Relaxed structures: YZn

In YZn, every Zn atom was replaced by Cu or Hg. Each began in the structure of YZn, and the atoms and the lattice relaxed within its symmetry.

YZn (Pm-3m), relaxed in revPBE (SIESTA):
{"group": "Pm-3m", "cell": {"a": 3.591}, "sites": [["Y", "1a", 0, 0, 0], ["Zn", "1b", 0.5, 0.5, 0.5]]}

YCu (Pm-3m), relaxed in LAK (VASP):
{"group": "Pm-3m", "cell": {"a": 3.53}, "sites": [["Cu", "1b", 0.5, 0.5, 0.5], ["Y", "1a", 0, 0, 0]]}

YCu (Pm-3m), relaxed in revPBE (SIESTA):
{"group": "Pm-3m", "cell": {"a": 3.482}, "sites": [["Cu", "1b", 0.5, 0.5, 0.5], ["Y", "1a", 0, 0, 0]]}

YHg (Pm-3m), relaxed in revPBE (SIESTA):
{"group": "Pm-3m", "cell": {"a": 3.691}, "sites": [["Hg", "1b", 0.5, 0.5, 0.5], ["Y", "1a", 0, 0, 0]]}

YHg (Pm-3m), held on the lattice of YZn, relaxed in LDA (GPAW):
{"group": "Pm-3m", "cell": {"a": 3.472}, "sites": [["Hg", "1b", 0.5, 0.5, 0.5], ["Y", "1a", 0, 0, 0]]}

YHg (Pm-3m), held on the lattice of YZn, relaxed in revPBE (SIESTA):
{"group": "Pm-3m", "cell": {"a": 3.592}, "sites": [["Hg", "1b", 0.5, 0.5, 0.5], ["Y", "1a", 0, 0, 0]]}
